Relaxed structures: YNi5B2

One point defect at a time was put into YNi5B2: B vacancy; Y vacancy. The perfect cell has 32 atoms. Its lattice was held, and the atoms relaxed.

A neutral B vacancy in YNi5B2 (Immm), 32-atom cell, relaxed in r2SCAN:
{"group": "Fmm2", "cell": {"a": 6.899, "b": 12.206, "c": 16.743}, "sites": [["B", "4a", 0, 0, 0.1195], ["B", "4a", 0, 0, 0.6105], ["B", "4a", 0, 0, 0.882], ["B", "8b", 0.25, 0.25, 0.1319], ["B", "8b", 0.25, 0.25, 0.3687], ["Ni", "4a", 0, 0, 0.0015], ["Ni", "4a", 0, 0, 0.4922], ["Ni", "8b", 0.25, 0.25, 0.2503], ["Ni", "8c", 0, 0.1533, 0.8278], ["Ni", "8c", 0, 0.1539, 0.1713], ["Ni", "8c", 0, 0.1545, 0.669], ["Ni", "8c", 0, 0.157, 0.3348], ["Ni", "16e", 0.2429, 0.0973, 0.9218], ["Ni", "16e", 0.2492, 0.0958, 0.0791], ["Y", "8c", 0, 0.2488, 0.5002], ["Y", "8d", 0.2494, 0, 0.7507]]}

A neutral B vacancy in YNi5B2 (Immm), 32-atom cell, relaxed in PBEsol:
{"group": "Fmm2", "cell": {"a": 6.85, "b": 12.173, "c": 16.68}, "sites": [["B", "4a", 0, 0, 0.1198], ["B", "4a", 0, 0, 0.6107], ["B", "4a", 0, 0, 0.8819], ["B", "8b", 0.25, 0.25, 0.1317], ["B", "8b", 0.25, 0.25, 0.3689], ["Ni", "4a", 0, 0, 0.0016], ["Ni", "4a", 0, 0, 0.4919], ["Ni", "8b", 0.25, 0.25, 0.2503], ["Ni", "8c", 0, 0.1533, 0.8274], ["Ni", "8c", 0, 0.1537, 0.1717], ["Ni", "8c", 0, 0.1542, 0.6695], ["Ni", "8c", 0, 0.1563, 0.3344], ["Ni", "16e", 0.2426, 0.0975, 0.9222], ["Ni", "16e", 0.2496, 0.096, 0.0787], ["Y", "8c", 0, 0.249, 0.5002], ["Y", "8d", 0.2494, 0, 0.7507]]}

A neutral B vacancy in YNi5B2 (Immm), 32-atom cell, relaxed in r2SCAN+SOC:
{"group": "Fmm2", "cell": {"a": 6.899, "b": 12.204, "c": 16.745}, "sites": [["B", "4a", 0, 0, 0.1195], ["B", "4a", 0, 0, 0.6105], ["B", "4a", 0, 0, 0.882], ["B", "8b", 0.25, 0.25, 0.1319], ["B", "8b", 0.25, 0.25, 0.3687], ["Ni", "4a", 0, 0, 0.0015], ["Ni", "4a", 0, 0, 0.4922], ["Ni", "8b", 0.25, 0.25, 0.2503], ["Ni", "8c", 0, 0.1532, 0.8278], ["Ni", "8c", 0, 0.1539, 0.1713], ["Ni", "8c", 0, 0.1545, 0.669], ["Ni", "8c", 0, 0.1571, 0.3347], ["Ni", "16e", 0.243, 0.0973, 0.9218], ["Ni", "16e", 0.2493, 0.0958, 0.0791], ["Y", "8c", 0, 0.2489, 0.5002], ["Y", "8d", 0.2495, 0, 0.7507]]}

A neutral Y vacancy in YNi5B2 (Immm), 32-atom cell, relaxed in r2SCAN:
{"group": "Fmmm", "cell": {"a": 6.899, "b": 12.206, "c": 16.743}, "sites": [["B", "16m", 0, 0.2477, 0.3824], ["B", "16n", 0.2473, 0, 0.1321], ["Ni", "8d", 0.25, 0, 0.25], ["Ni", "8h", 0, 0.2474, 0.5], ["Ni", "16m", 0, 0.0952, 0.1686], ["Ni", "16m", 0, 0.0953, 0.3305], ["Ni", "32p", 0.246, 0.1531, 0.0787], ["Y", "4b", 0, 0, 0.5], ["Y", "8f", 0.25, 0.25, 0.25]]}

A neutral Y vacancy in YNi5B2 (Immm), 32-atom cell, relaxed in PBEsol:
{"group": "Fmmm", "cell": {"a": 6.85, "b": 12.173, "c": 16.68}, "sites": [["B", "16m", 0, 0.2479, 0.3821], ["B", "16n", 0.2471, 0, 0.1318], ["Ni", "8d", 0.25, 0, 0.25], ["Ni", "8h", 0, 0.2468, 0.5], ["Ni", "16m", 0, 0.0955, 0.1695], ["Ni", "16m", 0, 0.0956, 0.3302], ["Ni", "32p", 0.2454, 0.1528, 0.0783], ["Y", "4b", 0, 0, 0.5], ["Y", "8f", 0.25, 0.25, 0.25]]}

A neutral Y vacancy in YNi5B2 (Immm), 32-atom cell, relaxed in r2SCAN+SOC:
{"group": "Fmmm", "cell": {"a": 6.899, "b": 12.204, "c": 16.745}, "sites": [["B", "16m", 0, 0.2477, 0.3824], ["B", "16n", 0.2474, 0, 0.1321], ["Ni", "8d", 0.25, 0, 0.25], ["Ni", "8h", 0, 0.2473, 0.5], ["Ni", "16m", 0, 0.0951, 0.1685], ["Ni", "16m", 0, 0.0953, 0.3306], ["Ni", "32p", 0.246, 0.1531, 0.0787], ["Y", "4b", 0, 0, 0.5], ["Y", "8f", 0.25, 0.25, 0.25]]}
